Relaxed structures: SrMg2InGe

One point defect at a time was put into SrMg2InGe: Sr vacancy; Mg-on-In antisite. The perfect cell has 25 atoms. Its lattice was held, and the atoms relaxed.

SrMg2InGe (I4mm), relaxed in r2SCAN+rVV10 (our DFT code):
{"group": "I4mm", "cell": {"a": 4.559, "c": 12.123}, "sites": [["Ge", "2a", 0, 0, 0.3922], ["In", "2a", 0, 0, 0.6141], ["Mg", "4b", 0, 0.5, 0.2628], ["Sr", "2a", 0, 0, 0.9996]]}

SrMg2InGe (I4mm), relaxed in WC (SIESTA):
{"group": "I4mm", "cell": {"a": 4.545, "c": 12.264}, "sites": [["Ge", "2a", 0, 0, 0.3934], ["In", "2a", 0, 0, 0.6136], ["Mg", "4b", 0, 0.5, 0.2625], ["Sr", "2a", 0, 0, 0.9995]]}

A neutral Sr vacancy in SrMg2InGe (I4mm), 25-atom cell, relaxed in r2SCAN (our DFT code):
{"group": "I4", "cell": {"a": 10.236, "c": 12.165}, "sites": [["Ge", "2a", 0, 0, 0.3925], ["Ge", "8c", 0.102, 0.6936, 0.8903], ["In", "2a", 0, 0, 0.6146], ["In", "8c", 0.1002, 0.7071, 0.1097], ["Mg", "4b", 0, 0.5, 0.2604], ["Mg", "8c", 0.0984, 0.2003, 0.2634], ["Mg", "8c", 0.0992, 0.1967, 0.7709], ["Sr", "8c", 0.1, 0.699, 0.4985]]}

A neutral Sr vacancy in SrMg2InGe (I4mm), 25-atom cell, relaxed in PBEsol (our DFT code):
{"group": "I4", "cell": {"a": 10.135, "c": 12.173}, "sites": [["Ge", "2a", 0, 0, 0.3943], ["Ge", "8c", 0.1015, 0.6938, 0.8917], ["In", "2a", 0, 0, 0.6143], ["In", "8c", 0.1005, 0.7083, 0.1095], ["Mg", "4b", 0, 0.5, 0.2595], ["Mg", "8c", 0.0981, 0.2005, 0.264], ["Mg", "8c", 0.0998, 0.1973, 0.7699], ["Sr", "8c", 0.0999, 0.6987, 0.4977]]}

A neutral Sr vacancy in SrMg2InGe (I4mm), 25-atom cell, relaxed in r2SCAN+rVV10 (our DFT code):
{"group": "I4", "cell": {"a": 10.194, "c": 12.123}, "sites": [["Ge", "2a", 0, 0, 0.3928], ["Ge", "8c", 0.1019, 0.6937, 0.8905], ["In", "2a", 0, 0, 0.6145], ["In", "8c", 0.1001, 0.7075, 0.1096], ["Mg", "4b", 0, 0.5, 0.2602], ["Mg", "8c", 0.0984, 0.2002, 0.2634], ["Mg", "8c", 0.0993, 0.1967, 0.7708], ["Sr", "8c", 0.1, 0.699, 0.4985]]}

A neutral Sr vacancy in SrMg2InGe (I4mm), 25-atom cell, relaxed in WC (SIESTA):
{"group": "I4", "cell": {"a": 10.163, "c": 12.264}, "sites": [["Ge", "2a", 0, 0, 0.3947], ["Ge", "8c", 0.1015, 0.6932, 0.8916], ["In", "2a", 0, 0, 0.6145], ["In", "8c", 0.1008, 0.7089, 0.1092], ["Mg", "4b", 0, 0.5, 0.2586], ["Mg", "8c", 0.0978, 0.2004, 0.2641], ["Mg", "8c", 0.1001, 0.1977, 0.7699], ["Sr", "8c", 0.0998, 0.6985, 0.4983]]}

A neutral Mg-on-In antisite in SrMg2InGe (I4mm), 25-atom cell, relaxed in r2SCAN (our DFT code):
{"group": "I4", "cell": {"a": 10.236, "c": 12.165}, "sites": [["Ge", "2a", 0, 0, 0.79], ["Ge", "8c", 0.0999, 0.6984, 0.2929], ["In", "8c", 0.1084, 0.6979, 0.5151], ["Mg", "2a", 0, 0, 0.0041], ["Mg", "4b", 0, 0.5, 0.1616], ["Mg", "8c", 0.0972, 0.2005, 0.6624], ["Mg", "8c", 0.0992, 0.1969, 0.1668], ["Sr", "2a", 0, 0, 0.4022], ["Sr", "8c", 0.1013, 0.695, 0.8973]]}

A neutral Mg-on-In antisite in SrMg2InGe (I4mm), 25-atom cell, relaxed in PBEsol (our DFT code):
{"group": "I4", "cell": {"a": 10.135, "c": 12.173}, "sites": [["Ge", "2a", 0, 0, 0.7916], ["Ge", "8c", 0.0998, 0.6983, 0.2943], ["In", "8c", 0.1077, 0.6979, 0.5145], ["Mg", "2a", 0, 0, 0.0053], ["Mg", "4b", 0, 0.5, 0.1616], ["Mg", "8c", 0.0973, 0.2006, 0.6623], ["Mg", "8c", 0.0995, 0.1974, 0.1667], ["Sr", "2a", 0, 0, 0.401], ["Sr", "8c", 0.1012, 0.6956, 0.8963]]}

A neutral Mg-on-In antisite in SrMg2InGe (I4mm), 25-atom cell, relaxed in r2SCAN+rVV10 (our DFT code):
{"group": "I4", "cell": {"a": 10.194, "c": 12.123}, "sites": [["Ge", "2a", 0, 0, 0.7902], ["Ge", "8c", 0.0999, 0.6983, 0.2932], ["In", "8c", 0.1085, 0.6979, 0.515], ["Mg", "2a", 0, 0, 0.0042], ["Mg", "4b", 0, 0.5, 0.1616], ["Mg", "8c", 0.0971, 0.2006, 0.6623], ["Mg", "8c", 0.0992, 0.1969, 0.1669], ["Sr", "2a", 0, 0, 0.4023], ["Sr", "8c", 0.1013, 0.6951, 0.8971]]}

A neutral Mg-on-In antisite in SrMg2InGe (I4mm), 25-atom cell, relaxed in WC (SIESTA):
{"group": "I4", "cell": {"a": 10.163, "c": 12.264}, "sites": [["Ge", "2a", 0, 0, 0.7918], ["Ge", "8c", 0.0998, 0.6983, 0.2942], ["In", "8c", 0.1075, 0.6981, 0.5144], ["Mg", "2a", 0, 0, 0.005], ["Mg", "4b", 0, 0.5, 0.1615], ["Mg", "8c", 0.0974, 0.2006, 0.6623], ["Mg", "8c", 0.0994, 0.1969, 0.1661], ["Sr", "2a", 0, 0, 0.4015], ["Sr", "8c", 0.1012, 0.6956, 0.8971]]}
